Trigonal Pb4SiC3 from first principles

This crystal was derived from Ge4SiC3 (P3m1; itself made from C by substitution) by replacing Ge by Pb.

Method
rev-vdW-DF2: plane-wave DFT (VASP), gave the structure

Computing times, on virtual CPUs of a shared server
Method | k-points | One run
rev-vdW-DF2 (VASP) | 10×10×2 | not given
r2SCAN (GPAW) | 10×10×2 | 6 min on 2 CPUs
One run is the wall time to compute the 8-atom cell from scratch, at fixed geometry with those k-points, plus any analysis of its bands, orbitals and charges, which differs between methods.

An atom moved by 1.3 Å as the cell relaxed, so its bonds may not be those that it was built with. A machine-learned potential finds that this structure, once disturbed, distorts and gains at least 94 meV per atom. The density of states is a broadened average over interpolated bands, and can be 20% or more from the value at the Fermi level itself. The formation energy's elemental references include diamond-cubic C.

Structure
Trigonal, P3m1 (No. 156), with a = 3.717 Å, c = 14.050 Å
C 1b (1/3, 2/3, 0.1983), 1a (0, 0, 0.5873), 1c (2/3, 1/3, 0.8061)
Si 1a (0, 0, 0.4629)
Pb 1a (0, 0, 0.1079), 1c (2/3, 1/3, 0.3041), 1a (0, 0, 0.8716), 1b (1/3, 2/3, 0.6617)

Stability
In rev-vdW-DF2 it is unstable against its elements.

Properties
Property | rev-vdW-DF2
Formation energy (eV/atom) | 1.221
Volume per atom (Å³) | 21.02
Density of states at E_F (states/eV per atom) | 0.31

It has no band gap in rev-vdW-DF2, and the states at the Fermi level are mainly C p and Pb p.